Relaxed structures: AuAg9In2

Biaxial strain was applied to AuAg9In2 in the (001) plane. Positive strain is tensile. The atoms and the rest of the lattice relaxed, so that the only stress is the imposed one.

AuAg9In2 (Cmmm), -1.2% biaxial strain in the (001) plane, relaxed in PBE (VASP):
{"group": "Cmmm", "cell": {"a": 5.87, "b": 17.624, "c": 4.276}, "sites": [["Ag", "2a", 0, 0, 0], ["Ag", "4f", 0.25, 0.25, 0.5], ["Ag", "4i", 0, 0.3349, 0], ["Ag", "8q", 0.2473, 0.4182, 0.5], ["Au", "2b", 0, 0.5, 0], ["In", "4i", 0, 0.1655, 0]]}

AuAg9In2 (Cmmm), +1.2% biaxial strain in the (001) plane, relaxed in PBE (VASP):
{"group": "Cmmm", "cell": {"a": 6.013, "b": 18.052, "c": 4.131}, "sites": [["Ag", "2a", 0, 0, 0], ["Ag", "4f", 0.25, 0.25, 0.5], ["Ag", "4i", 0, 0.335, 0], ["Ag", "8q", 0.2464, 0.4185, 0.5], ["Au", "2b", 0, 0.5, 0], ["In", "4i", 0, 0.1655, 0]]}

AuAg9In2 (Cmmm), +2.4% biaxial strain in the (001) plane, relaxed in PBE (VASP):
{"group": "Cmmm", "cell": {"a": 6.084, "b": 18.266, "c": 4.039}, "sites": [["Ag", "2a", 0, 0, 0], ["Ag", "4f", 0.25, 0.25, 0.5], ["Ag", "4i", 0, 0.3346, 0], ["Ag", "8q", 0.2453, 0.4187, 0.5], ["Au", "2b", 0, 0.5, 0], ["In", "4i", 0, 0.1649, 0]]}

AuAg9In2 (Cmmm), +2.4% biaxial strain in the (001) plane, other dimensions held, relaxed in PBE (VASP):
{"group": "Cmmm", "cell": {"a": 6.084, "b": 18.266, "c": 4.211}, "sites": [["Ag", "2a", 0, 0, 0], ["Ag", "4f", 0.25, 0.25, 0.5], ["Ag", "4i", 0, 0.3356, 0], ["Ag", "8q", 0.2456, 0.4189, 0.5], ["Au", "2b", 0, 0.5, 0], ["In", "4i", 0, 0.1656, 0]]}
